Relaxed structures: Ti5Si3

In Ti5Si3, one Ti atom in 30 (8-fold site) was replaced by Ag, Pb or Bi. All runs used one cell of 48 atoms, in which the atoms and the lattice relaxed.

Ag substituting for Ti (8-fold site) in Ti5Si3 (P63/mcm), 1 in 30, relaxed in r2SCAN:
{"group": "R32", "cell": {"a": 12.891, "c": 15.387}, "sites": [["Ag", "3b", 0, 0, 0.5], ["Si", "18f", 0.072, 0.203, 0.9165], ["Si", "18f", 0.0722, 0.2028, 0.2489], ["Si", "18f", 0.0731, 0.2049, 0.5855], ["Ti", "3a", 0, 0, 0], ["Ti", "6c", 0, 0, 0.165], ["Ti", "6c", 0, 0, 0.3298], ["Ti", "9d", 0, 0.3337, 0], ["Ti", "9e", 0, 0.3321, 0.5], ["Ti", "18f", 0.0824, 0.5824, 0.0826], ["Ti", "18f", 0.0828, 0.8336, 0.7496], ["Ti", "18f", 0.083, 0.8329, 0.0832]]}

Ag substituting for Ti (8-fold site) in Ti5Si3 (P63/mcm), 1 in 30, relaxed in PBEsol:
{"group": "R32", "cell": {"a": 12.818, "c": 15.258}, "sites": [["Ag", "3a", 0, 0, 0], ["Si", "18f", 0.0716, 0.2029, 0.4166], ["Si", "18f", 0.0719, 0.2026, 0.7489], ["Si", "18f", 0.0726, 0.2047, 0.0853], ["Ti", "3b", 0, 0, 0.5], ["Ti", "6c", 0, 0, 0.1706], ["Ti", "6c", 0, 0, 0.3352], ["Ti", "9d", 0, 0.3322, 0], ["Ti", "9e", 0, 0.3339, 0.5], ["Ti", "18f", 0.082, 0.5828, 0.5826], ["Ti", "18f", 0.0825, 0.8331, 0.2495], ["Ti", "18f", 0.0826, 0.8322, 0.5831]]}

Ag substituting for Ti (8-fold site) in Ti5Si3 (P63/mcm), 1 in 30, relaxed in HSE06:
{"group": "R32", "cell": {"a": 12.837, "c": 15.343}, "sites": [["Ag", "3b", 0, 0, 0.5], ["Si", "18f", 0.072, 0.2029, 0.9165], ["Si", "18f", 0.0722, 0.2028, 0.2487], ["Si", "18f", 0.0729, 0.205, 0.5857], ["Ti", "3a", 0, 0, 0], ["Ti", "6c", 0, 0, 0.1652], ["Ti", "6c", 0, 0, 0.3297], ["Ti", "9d", 0, 0.3337, 0], ["Ti", "9e", 0, 0.3322, 0.5], ["Ti", "18f", 0.082, 0.5826, 0.0823], ["Ti", "18f", 0.0826, 0.8331, 0.7496], ["Ti", "18f", 0.0829, 0.8326, 0.0833]]}

Ag substituting for Ti (8-fold site) in Ti5Si3 (P63/mcm), 1 in 30, relaxed in HISS:
{"group": "R32", "cell": {"a": 12.782, "c": 15.295}, "sites": [["Ag", "3b", 0, 0, 0.5], ["Si", "18f", 0.0721, 0.2028, 0.9167], ["Si", "18f", 0.0724, 0.2029, 0.2488], ["Si", "18f", 0.0726, 0.205, 0.5857], ["Ti", "3a", 0, 0, 0], ["Ti", "6c", 0, 0, 0.1658], ["Ti", "6c", 0, 0, 0.3296], ["Ti", "9d", 0, 0.3337, 0], ["Ti", "9e", 0, 0.3326, 0.5], ["Ti", "18f", 0.0818, 0.5829, 0.0823], ["Ti", "18f", 0.0826, 0.5838, 0.7505], ["Ti", "18f", 0.0827, 0.8328, 0.7499]]}

Pb substituting for Ti (8-fold site) in Ti5Si3 (P63/mcm), 1 in 30, relaxed in r2SCAN:
{"group": "R32", "cell": {"a": 12.949, "c": 15.438}, "sites": [["Pb", "3b", 0, 0, 0.5], ["Si", "18f", 0.0705, 0.2023, 0.2486], ["Si", "18f", 0.0716, 0.2029, 0.9154], ["Si", "18f", 0.0766, 0.2113, 0.5915], ["Ti", "3a", 0, 0, 0], ["Ti", "6c", 0, 0, 0.1655], ["Ti", "6c", 0, 0, 0.3302], ["Ti", "9d", 0, 0.3322, 0], ["Ti", "9e", 0, 0.3297, 0.5], ["Ti", "18f", 0.0807, 0.5806, 0.082], ["Ti", "18f", 0.0815, 0.8338, 0.083], ["Ti", "18f", 0.0817, 0.8323, 0.7508]]}

Pb substituting for Ti (8-fold site) in Ti5Si3 (P63/mcm), 1 in 30, relaxed in PBEsol:
{"group": "R32", "cell": {"a": 12.875, "c": 15.313}, "sites": [["Pb", "3a", 0, 0, 0], ["Si", "18f", 0.0703, 0.2022, 0.7486], ["Si", "18f", 0.0712, 0.2028, 0.4156], ["Si", "18f", 0.0763, 0.2111, 0.0915], ["Ti", "3b", 0, 0, 0.5], ["Ti", "6c", 0, 0, 0.1703], ["Ti", "6c", 0, 0, 0.3348], ["Ti", "9d", 0, 0.3297, 0], ["Ti", "9e", 0, 0.3323, 0.5], ["Ti", "18f", 0.0806, 0.581, 0.5822], ["Ti", "18f", 0.0811, 0.8332, 0.5829], ["Ti", "18f", 0.0814, 0.8317, 0.2508]]}

Pb substituting for Ti (8-fold site) in Ti5Si3 (P63/mcm), 1 in 30, relaxed in HSE06:
{"group": "R32", "cell": {"a": 12.893, "c": 15.381}, "sites": [["Pb", "3a", 0, 0, 0], ["Si", "18f", 0.0705, 0.2023, 0.7484], ["Si", "18f", 0.0714, 0.2027, 0.4153], ["Si", "18f", 0.0763, 0.2114, 0.0913], ["Ti", "3b", 0, 0, 0.5], ["Ti", "6c", 0, 0, 0.1694], ["Ti", "6c", 0, 0, 0.334], ["Ti", "9d", 0, 0.3298, 0], ["Ti", "9e", 0, 0.3323, 0.5], ["Ti", "18f", 0.0805, 0.5809, 0.5819], ["Ti", "18f", 0.0813, 0.8336, 0.5828], ["Ti", "18f", 0.0816, 0.8319, 0.2508]]}

Pb substituting for Ti (8-fold site) in Ti5Si3 (P63/mcm), 1 in 30, relaxed in HISS:
{"group": "R32", "cell": {"a": 12.837, "c": 15.322}, "sites": [["Pb", "3b", 0, 0, 0.5], ["Si", "18f", 0.0704, 0.2022, 0.2482], ["Si", "18f", 0.0712, 0.2026, 0.9154], ["Si", "18f", 0.0761, 0.2113, 0.5913], ["Ti", "3a", 0, 0, 0], ["Ti", "6c", 0, 0, 0.1663], ["Ti", "6c", 0, 0, 0.3307], ["Ti", "9d", 0, 0.3325, 0], ["Ti", "9e", 0, 0.3299, 0.5], ["Ti", "18f", 0.0804, 0.5812, 0.0818], ["Ti", "18f", 0.081, 0.833, 0.083], ["Ti", "18f", 0.0816, 0.8316, 0.7509]]}

Bi substituting for Ti (8-fold site) in Ti5Si3 (P63/mcm), 1 in 30, relaxed in r2SCAN:
{"group": "R32", "cell": {"a": 12.967, "c": 15.43}, "sites": [["Bi", "3a", 0, 0, 0], ["Si", "18f", 0.0703, 0.202, 0.7488], ["Si", "18f", 0.0715, 0.2027, 0.4151], ["Si", "18f", 0.0774, 0.2128, 0.0918], ["Ti", "3b", 0, 0, 0.5], ["Ti", "6c", 0, 0, 0.1681], ["Ti", "6c", 0, 0, 0.3339], ["Ti", "9d", 0, 0.3296, 0], ["Ti", "9e", 0, 0.3318, 0.5], ["Ti", "18f", 0.0798, 0.5804, 0.5817], ["Ti", "18f", 0.081, 0.8341, 0.5828], ["Ti", "18f", 0.082, 0.8325, 0.251]]}

Bi substituting for Ti (8-fold site) in Ti5Si3 (P63/mcm), 1 in 30, relaxed in PBEsol:
{"group": "R32", "cell": {"a": 12.893, "c": 15.306}, "sites": [["Bi", "3a", 0, 0, 0], ["Si", "18f", 0.07, 0.2019, 0.7489], ["Si", "18f", 0.071, 0.2026, 0.4153], ["Si", "18f", 0.0772, 0.2126, 0.0918], ["Ti", "3b", 0, 0, 0.5], ["Ti", "6c", 0, 0, 0.1686], ["Ti", "6c", 0, 0, 0.3341], ["Ti", "9d", 0, 0.3295, 0], ["Ti", "9e", 0, 0.332, 0.5], ["Ti", "18f", 0.0796, 0.5808, 0.5819], ["Ti", "18f", 0.0807, 0.8334, 0.5828], ["Ti", "18f", 0.0817, 0.8319, 0.251]]}

Bi substituting for Ti (8-fold site) in Ti5Si3 (P63/mcm), 1 in 30, relaxed in HSE06:
{"group": "R32", "cell": {"a": 12.911, "c": 15.372}, "sites": [["Bi", "3b", 0, 0, 0.5], ["Si", "18f", 0.0703, 0.2021, 0.2485], ["Si", "18f", 0.0713, 0.2026, 0.915], ["Si", "18f", 0.0771, 0.2129, 0.5917], ["Ti", "3a", 0, 0, 0], ["Ti", "6c", 0, 0, 0.1666], ["Ti", "6c", 0, 0, 0.3325], ["Ti", "9d", 0, 0.3319, 0], ["Ti", "9e", 0, 0.3297, 0.5], ["Ti", "18f", 0.0796, 0.5808, 0.0814], ["Ti", "18f", 0.0809, 0.8339, 0.0824], ["Ti", "18f", 0.082, 0.8323, 0.7511]]}

Bi substituting for Ti (8-fold site) in Ti5Si3 (P63/mcm), 1 in 30, relaxed in HISS:
{"group": "R32", "cell": {"a": 12.854, "c": 15.313}, "sites": [["Bi", "3b", 0, 0, 0.5], ["Si", "18f", 0.0701, 0.2021, 0.2484], ["Si", "18f", 0.0712, 0.2025, 0.915], ["Si", "18f", 0.0767, 0.2128, 0.5918], ["Ti", "3a", 0, 0, 0], ["Ti", "6c", 0, 0, 0.1667], ["Ti", "6c", 0, 0, 0.3327], ["Ti", "9d", 0, 0.3321, 0], ["Ti", "9e", 0, 0.3297, 0.5], ["Ti", "18f", 0.0795, 0.581, 0.0814], ["Ti", "18f", 0.0807, 0.8334, 0.0825], ["Ti", "18f", 0.0818, 0.8319, 0.7511]]}
